Relaxed structures: SnWSe4

Hydrostatic pressure was applied to SnWSe4. The atoms and the lattice relaxed at each pressure.

SnWSe4 (P2/m), at 3 GPa, relaxed in rev-vdW-DF2 (VASP) (doubtful):
{"group": "P2/m", "cell": {"a": 5.568, "b": 3.524, "c": 6.873, "beta": 93.68}, "sites": [["Se", "2m", 0.2814, 0, 0.2983], ["Se", "2n", 0.2687, 0.5, 0.8532], ["Sn", "1f", 0, 0.5, 0.5], ["W", "1a", 0, 0, 0]]}
